Relaxed structures: LiBa2AgP2

In LiBa2AgP2, every Ba atom was replaced by Ca or Sr. Each began in the structure of LiBa2AgP2, and the atoms and the lattice relaxed within its symmetry.

LiBa2AgP2 (P-6m2), relaxed in PBEsol (GPAW):
{"group": "P-6m2", "cell": {"a": 4.459, "c": 8.729}, "sites": [["Ag", "1f", "2/3", "1/3", 0.5], ["Ba", "2h", "1/3", "2/3", 0.2482], ["Li", "1a", 0, 0, 0], ["P", "1b", 0, 0, 0.5], ["P", "1e", "2/3", "1/3", 0]]}

LiBa2AgP2 (P-6m2), relaxed in AM05 (VASP):
{"group": "P-6m2", "cell": {"a": 4.455, "c": 8.729}, "sites": [["Ag", "1f", "2/3", "1/3", 0.5], ["Ba", "2h", "1/3", "2/3", 0.2483], ["Li", "1a", 0, 0, 0], ["P", "1b", 0, 0, 0.5], ["P", "1e", "2/3", "1/3", 0]]}

LiBa2AgP2 (P-6m2), relaxed in SOGGA11 (VASP):
{"group": "P-6m2", "cell": {"a": 4.514, "c": 9.014}, "sites": [["Ag", "1f", "2/3", "1/3", 0.5], ["Ba", "2h", "1/3", "2/3", 0.2458], ["Li", "1a", 0, 0, 0], ["P", "1b", 0, 0, 0.5], ["P", "1e", "2/3", "1/3", 0]]}

LiBa2AgP2 (P-6m2), relaxed in r2SCAN (GPAW):
{"group": "P-6m2", "cell": {"a": 4.517, "c": 8.864}, "sites": [["Ag", "1f", "2/3", "1/3", 0.5], ["Ba", "2h", "1/3", "2/3", 0.2483], ["Li", "1a", 0, 0, 0], ["P", "1b", 0, 0, 0.5], ["P", "1e", "2/3", "1/3", 0]]}

LiBa2AgP2 (P-6m2), relaxed in LC-ωPBE (VASP):
{"group": "P-6m2", "cell": {"a": 4.463, "c": 8.764}, "sites": [["Ag", "1f", "2/3", "1/3", 0.5], ["Ba", "2h", "1/3", "2/3", 0.2479], ["Li", "1a", 0, 0, 0], ["P", "1b", 0, 0, 0.5], ["P", "1e", "2/3", "1/3", 0]]}

LiCa2AgP2 (P-6m2), unstable to distortion according to a learned potential, relaxed in AM05 (VASP):
{"group": "P-6m2", "cell": {"a": 4.264, "c": 7.467}, "sites": [["Ag", "1f", "2/3", "1/3", 0.5], ["Ca", "2h", "1/3", "2/3", 0.2468], ["Li", "1a", 0, 0, 0], ["P", "1b", 0, 0, 0.5], ["P", "1e", "2/3", "1/3", 0]]}

LiCa2AgP2 (P-6m2), unstable to distortion according to a learned potential, relaxed in SOGGA11 (VASP):
{"group": "P-6m2", "cell": {"a": 4.333, "c": 7.839}, "sites": [["Ag", "1f", "2/3", "1/3", 0.5], ["Ca", "2h", "1/3", "2/3", 0.2442], ["Li", "1a", 0, 0, 0], ["P", "1b", 0, 0, 0.5], ["P", "1e", "2/3", "1/3", 0]]}

LiCa2AgP2 (P-6m2), unstable to distortion according to a learned potential, relaxed in r2SCAN (GPAW):
{"group": "P-6m2", "cell": {"a": 4.301, "c": 7.579}, "sites": [["Ag", "1f", "2/3", "1/3", 0.5], ["Ca", "2h", "1/3", "2/3", 0.247], ["Li", "1a", 0, 0, 0], ["P", "1b", 0, 0, 0.5], ["P", "1e", "2/3", "1/3", 0]]}

LiCa2AgP2 (P-6m2), unstable to distortion according to a learned potential, relaxed in LC-ωPBE (VASP):
{"group": "P-6m2", "cell": {"a": 4.273, "c": 7.5}, "sites": [["Ag", "1f", "2/3", "1/3", 0.5], ["Ca", "2h", "1/3", "2/3", 0.2466], ["Li", "1a", 0, 0, 0], ["P", "1b", 0, 0, 0.5], ["P", "1e", "2/3", "1/3", 0]]}

LiSr2AgP2 (P-6m2), relaxed in PBEsol (GPAW):
{"group": "P-6m2", "cell": {"a": 4.357, "c": 8.087}, "sites": [["Ag", "1f", "2/3", "1/3", 0.5], ["Li", "1a", 0, 0, 0], ["P", "1b", 0, 0, 0.5], ["P", "1e", "2/3", "1/3", 0], ["Sr", "2h", "1/3", "2/3", 0.2473]]}

LiSr2AgP2 (P-6m2), relaxed in AM05 (VASP):
{"group": "P-6m2", "cell": {"a": 4.357, "c": 8.113}, "sites": [["Ag", "1f", "2/3", "1/3", 0.5], ["Li", "1a", 0, 0, 0], ["P", "1b", 0, 0, 0.5], ["P", "1e", "2/3", "1/3", 0], ["Sr", "2h", "1/3", "2/3", 0.2474]]}

LiSr2AgP2 (P-6m2), relaxed in SOGGA11 (VASP):
{"group": "P-6m2", "cell": {"a": 4.431, "c": 8.484}, "sites": [["Ag", "1f", "2/3", "1/3", 0.5], ["Li", "1a", 0, 0, 0], ["P", "1b", 0, 0, 0.5], ["P", "1e", "2/3", "1/3", 0], ["Sr", "2h", "1/3", "2/3", 0.2449]]}

LiSr2AgP2 (P-6m2), relaxed in LC-ωPBE (VASP):
{"group": "P-6m2", "cell": {"a": 4.361, "c": 8.121}, "sites": [["Ag", "1f", "2/3", "1/3", 0.5], ["Li", "1a", 0, 0, 0], ["P", "1b", 0, 0, 0.5], ["P", "1e", "2/3", "1/3", 0], ["Sr", "2h", "1/3", "2/3", 0.2471]]}

LiSr2AgP2 (P-6m2), held on the lattice of LiBa2AgP2, relaxed in PBEsol (GPAW):
{"group": "P-6m2", "cell": {"a": 4.459, "c": 8.729}, "sites": [["Ag", "1f", "2/3", "1/3", 0.5], ["Li", "1a", 0, 0, 0], ["P", "1b", 0, 0, 0.5], ["P", "1e", "2/3", "1/3", 0], ["Sr", "2h", "1/3", "2/3", 0.2485]]}

LiSr2AgP2 (P-6m2), held on the lattice of LiBa2AgP2, relaxed in AM05 (VASP):
{"group": "P-6m2", "cell": {"a": 4.455, "c": 8.73}, "sites": [["Ag", "1f", "2/3", "1/3", 0.5], ["Li", "1a", 0, 0, 0], ["P", "1b", 0, 0, 0.5], ["P", "1e", "2/3", "1/3", 0], ["Sr", "2h", "1/3", "2/3", 0.2485]]}

LiSr2AgP2 (P-6m2), held on the lattice of LiBa2AgP2, relaxed in SOGGA11 (VASP):
{"group": "P-6m2", "cell": {"a": 4.514, "c": 9.014}, "sites": [["Ag", "1f", "2/3", "1/3", 0.5], ["Li", "1a", 0, 0, 0], ["P", "1b", 0, 0, 0.5], ["P", "1e", "2/3", "1/3", 0], ["Sr", "2h", "1/3", "2/3", 0.2451]]}

LiSr2AgP2 (P-6m2), held on the lattice of LiBa2AgP2, relaxed in r2SCAN (GPAW):
{"group": "P-6m2", "cell": {"a": 4.517, "c": 8.865}, "sites": [["Ag", "1f", "2/3", "1/3", 0.5], ["Li", "1a", 0, 0, 0], ["P", "1b", 0, 0, 0.5], ["P", "1e", "2/3", "1/3", 0], ["Sr", "2h", "1/3", "2/3", 0.2488]]}

LiSr2AgP2 (P-6m2), held on the lattice of LiBa2AgP2, relaxed in LC-ωPBE (VASP):
{"group": "P-6m2", "cell": {"a": 4.462, "c": 8.754}, "sites": [["Ag", "1f", "2/3", "1/3", 0.5], ["Li", "1a", 0, 0, 0], ["P", "1b", 0, 0, 0.5], ["P", "1e", "2/3", "1/3", 0], ["Sr", "2h", "1/3", "2/3", 0.2479]]}
